Relaxed structures: BaSrPd2Zn2

In BaSrPd2Zn2, one Zn atom in 8 was replaced by Mg, In or Au. All runs used one cell of 24 atoms, in which the atoms and the lattice relaxed.

BaSrPd2Zn2 (P-3m1), relaxed in r2SCAN (VASP):
{"group": "P-3m1", "cell": {"a": 4.431, "c": 8.926}, "sites": [["Ba", "1a", 0, 0, 0], ["Pd", "2d", "1/3", "2/3", 0.2623], ["Sr", "1b", 0, 0, 0.5], ["Zn", "2d", "1/3", "2/3", 0.7353]]}

BaSrPd2Zn2 (P-3m1), relaxed in PBEsol (VASP):
{"group": "P-3m1", "cell": {"a": 4.411, "c": 8.644}, "sites": [["Ba", "1a", 0, 0, 0], ["Pd", "2d", "1/3", "2/3", 0.7383], ["Sr", "1b", 0, 0, 0.5], ["Zn", "2d", "1/3", "2/3", 0.2654]]}

BaSrPd2Zn2 (P-3m1), relaxed in BEEF-vdW (VASP):
{"group": "P-3m1", "cell": {"a": 4.586, "c": 8.694}, "sites": [["Ba", "1a", 0, 0, 0], ["Pd", "2d", "1/3", "2/3", 0.7363], ["Sr", "1b", 0, 0, 0.5], ["Zn", "2d", "1/3", "2/3", 0.2662]]}

Mg substituting for Zn in BaSrPd2Zn2 (P-3m1), 1 in 8, relaxed in r2SCAN (VASP):
{"group": "P3m1", "cell": {"a": 8.911, "c": 8.947}, "sites": [["Ba", "1a", 0, 0, 0.0006], ["Ba", "3d", 0.0039, 0.5019, 0.9965], ["Mg", "1c", "2/3", "1/3", 0.2685], ["Pd", "1b", "1/3", "2/3", 0.2617], ["Pd", "1c", "2/3", "1/3", 0.7327], ["Pd", "3d", 0.1664, 0.3329, 0.7382], ["Pd", "3d", 0.3245, 0.1622, 0.2624], ["Sr", "1a", 0, 0, 0.5004], ["Sr", "3d", 0.008, 0.504, 0.5036], ["Zn", "1b", "1/3", "2/3", 0.7373], ["Zn", "3d", 0.1683, 0.3367, 0.2644], ["Zn", "3d", 0.3341, 0.1671, 0.7345]]}

Mg substituting for Zn in BaSrPd2Zn2 (P-3m1), 1 in 8, relaxed in PBEsol (VASP):
{"group": "P3m1", "cell": {"a": 8.877, "c": 8.639}, "sites": [["Ba", "1c", "2/3", "1/3", 0.9997], ["Ba", "3d", 0.1654, 0.3308, 0.9966], ["Mg", "1b", "1/3", "2/3", 0.2731], ["Pd", "1a", 0, 0, 0.2595], ["Pd", "1b", "1/3", "2/3", 0.7302], ["Pd", "3d", 0.3337, 0.1669, 0.7394], ["Pd", "3d", 0.5045, 0.0091, 0.2626], ["Sr", "1c", "2/3", "1/3", 0.5], ["Sr", "3d", 0.1615, 0.3229, 0.5039], ["Zn", "1a", 0, 0, 0.7399], ["Zn", "3d", 0.0007, 0.5004, 0.7322], ["Zn", "3d", 0.3303, 0.1652, 0.2645]]}

Mg substituting for Zn in BaSrPd2Zn2 (P-3m1), 1 in 8, relaxed in BEEF-vdW (VASP):
{"group": "P3m1", "cell": {"a": 9.22, "c": 8.688}, "sites": [["Ba", "1c", "2/3", "1/3", 0.0022], ["Ba", "3d", 0.1668, 0.3335, 0.002], ["Mg", "1b", "1/3", "2/3", 0.7193], ["Pd", "1a", 0, 0, 0.7406], ["Pd", "1b", "1/3", "2/3", 0.2767], ["Pd", "3d", 0.3341, 0.1671, 0.2616], ["Pd", "3d", 0.5021, 0.0043, 0.735], ["Sr", "1c", "2/3", "1/3", 0.5007], ["Sr", "3d", 0.1603, 0.3205, 0.4961], ["Zn", "1a", 0, 0, 0.2572], ["Zn", "3d", 0.0014, 0.5007, 0.2699], ["Zn", "3d", 0.3318, 0.1659, 0.7366]]}

In substituting for Zn in BaSrPd2Zn2 (P-3m1), 1 in 8, relaxed in r2SCAN (VASP):
{"group": "P3m1", "cell": {"a": 8.932, "c": 8.947}, "sites": [["Ba", "1c", "2/3", "1/3", 0.9964], ["Ba", "3d", 0.165, 0.33, 0.9962], ["In", "1b", "1/3", "2/3", 0.2683], ["Pd", "1a", 0, 0, 0.2616], ["Pd", "1b", "1/3", "2/3", 0.7304], ["Pd", "3d", 0.3341, 0.167, 0.7389], ["Pd", "3d", 0.5072, 0.0145, 0.2634], ["Sr", "1c", "2/3", "1/3", 0.5032], ["Sr", "3d", 0.1629, 0.3257, 0.5039], ["Zn", "1a", 0, 0, 0.7378], ["Zn", "3d", 0.0021, 0.5011, 0.7344], ["Zn", "3d", 0.3306, 0.1653, 0.264]]}

In substituting for Zn in BaSrPd2Zn2 (P-3m1), 1 in 8, relaxed in PBEsol (VASP):
{"group": "P3m1", "cell": {"a": 8.887, "c": 8.665}, "sites": [["Ba", "1c", "2/3", "1/3", 0.9953], ["Ba", "3d", 0.1666, 0.3332, 0.997], ["In", "1b", "1/3", "2/3", 0.2781], ["Pd", "1a", 0, 0, 0.2575], ["Pd", "1b", "1/3", "2/3", 0.7219], ["Pd", "3d", 0.3342, 0.1671, 0.7406], ["Pd", "3d", 0.5067, 0.0133, 0.2645], ["Sr", "1c", "2/3", "1/3", 0.5021], ["Sr", "3d", 0.1603, 0.3206, 0.5045], ["Zn", "1a", 0, 0, 0.744], ["Zn", "3d", 0.0023, 0.5011, 0.7313], ["Zn", "3d", 0.3309, 0.1655, 0.2626]]}

In substituting for Zn in BaSrPd2Zn2 (P-3m1), 1 in 8, relaxed in BEEF-vdW (VASP):
{"group": "P3m1", "cell": {"a": 9.207, "c": 8.792}, "sites": [["Ba", "1b", "1/3", "2/3", 0.0043], ["Ba", "3d", 0.3338, 0.1669, 0.0027], ["In", "1a", 0, 0, 0.7238], ["Pd", "1a", 0, 0, 0.2784], ["Pd", "1c", "2/3", "1/3", 0.74], ["Pd", "3d", 0.0008, 0.5004, 0.2621], ["Pd", "3d", 0.1725, 0.3451, 0.7336], ["Sr", "1b", "1/3", "2/3", 0.4979], ["Sr", "3d", 0.3448, 0.1724, 0.4959], ["Zn", "1c", "2/3", "1/3", 0.2571], ["Zn", "3d", 0.1655, 0.3309, 0.2682], ["Zn", "3d", 0.5008, 0.0015, 0.7369]]}

Au substituting for Zn in BaSrPd2Zn2 (P-3m1), 1 in 8, relaxed in r2SCAN (VASP):
{"group": "P3m1", "cell": {"a": 8.944, "c": 8.766}, "sites": [["Au", "1a", 0, 0, 0.7384], ["Ba", "1b", "1/3", "2/3", 0.9967], ["Ba", "3d", 0.3303, 0.1652, 0.997], ["Pd", "1a", 0, 0, 0.2607], ["Pd", "1c", "2/3", "1/3", 0.7341], ["Pd", "3d", 0.1759, 0.3518, 0.7377], ["Pd", "3d", 0.5004, 0.0007, 0.2647], ["Sr", "1b", "1/3", "2/3", 0.5007], ["Sr", "3d", 0.3267, 0.1633, 0.5028], ["Zn", "1c", "2/3", "1/3", 0.2689], ["Zn", "3d", 0.1676, 0.3352, 0.2655], ["Zn", "3d", 0.5015, 0.0029, 0.7325]]}

Au substituting for Zn in BaSrPd2Zn2 (P-3m1), 1 in 8, relaxed in PBEsol (VASP):
{"group": "P3m1", "cell": {"a": 8.901, "c": 8.482}, "sites": [["Au", "1b", "1/3", "2/3", 0.7402], ["Ba", "1c", "2/3", "1/3", 0.9968], ["Ba", "3d", 0.1677, 0.3354, 0.9974], ["Pd", "1a", 0, 0, 0.7351], ["Pd", "1b", "1/3", "2/3", 0.2575], ["Pd", "3d", 0.3327, 0.1664, 0.2632], ["Pd", "3d", 0.5086, 0.0172, 0.7401], ["Sr", "1c", "2/3", "1/3", 0.5], ["Sr", "3d", 0.1706, 0.3413, 0.5028], ["Zn", "1a", 0, 0, 0.2718], ["Zn", "3d", 0.3304, 0.1652, 0.7314], ["Zn", "3d", 0.5007, 0.0014, 0.2647]]}

Au substituting for Zn in BaSrPd2Zn2 (P-3m1), 1 in 8, relaxed in BEEF-vdW (VASP):
{"group": "P3m1", "cell": {"a": 9.231, "c": 8.604}, "sites": [["Au", "1b", "1/3", "2/3", 0.2612], ["Ba", "1c", "2/3", "1/3", 0.0029], ["Ba", "3d", 0.168, 0.336, 0.0026], ["Pd", "1a", 0, 0, 0.2656], ["Pd", "1b", "1/3", "2/3", 0.7407], ["Pd", "3d", 0.3323, 0.1662, 0.7359], ["Pd", "3d", 0.5096, 0.0193, 0.2621], ["Sr", "1c", "2/3", "1/3", 0.4996], ["Sr", "3d", 0.1706, 0.3411, 0.4971], ["Zn", "1a", 0, 0, 0.729], ["Zn", "3d", 0.3303, 0.1651, 0.2679], ["Zn", "3d", 0.501, 0.0019, 0.7349]]}
